Relaxed structures: MnNbO4

In MnNbO4, every Mn atom was replaced by Cr or Fe. Each began in the structure of MnNbO4, and the atoms and the lattice relaxed within its symmetry.

MnNbO4 (I-4m2), spin-polarized, relaxed in vdW-DF-C09 (SIESTA):
{"group": "I-4m2", "cell": {"a": 3.917, "c": 9.323}, "sites": [["Mn", "2b", 0, 0, 0.5], ["Nb", "2d", 0, 0.5, 0.75], ["O", "4e", 0, 0, 0.288], ["O", "4f", 0, 0.5, 0.5364]]}

CrNbO4 (I-4m2), spin-polarized, relaxed in PBE (VASP):
{"group": "I-4m2", "cell": {"a": 3.913, "c": 9.571}, "sites": [["Cr", "2b", 0, 0, 0.5], ["Nb", "2d", 0, 0.5, 0.75], ["O", "4e", 0, 0, 0.29], ["O", "4f", 0, 0.5, 0.5424]]}

CrNbO4 (I-4m2), spin-polarized, relaxed in vdW-DF-C09 (SIESTA):
{"group": "I-4m2", "cell": {"a": 3.887, "c": 9.395}, "sites": [["Cr", "2b", 0, 0, 0.5], ["Nb", "2d", 0, 0.5, 0.75], ["O", "4e", 0, 0, 0.2896], ["O", "4f", 0, 0.5, 0.5385]]}

FeNbO4 (I-4m2), spin-polarized, not the ground state, relaxed in PBE (VASP):
{"group": "I-4m2", "cell": {"a": 3.88, "c": 10.132}, "sites": [["Fe", "2b", 0, 0, 0.5], ["Nb", "2d", 0, 0.5, 0.75], ["O", "4e", 0, 0, 0.2873], ["O", "4f", 0, 0.5, 0.5522]]}

FeNbO4 (I-4m2), spin-polarized, not the ground state, relaxed in vdW-DF-C09 (SIESTA):
{"group": "I-4m2", "cell": {"a": 3.871, "c": 9.836}, "sites": [["Fe", "2b", 0, 0, 0.5], ["Nb", "2d", 0, 0.5, 0.75], ["O", "4e", 0, 0, 0.2858], ["O", "4f", 0, 0.5, 0.5461]]}
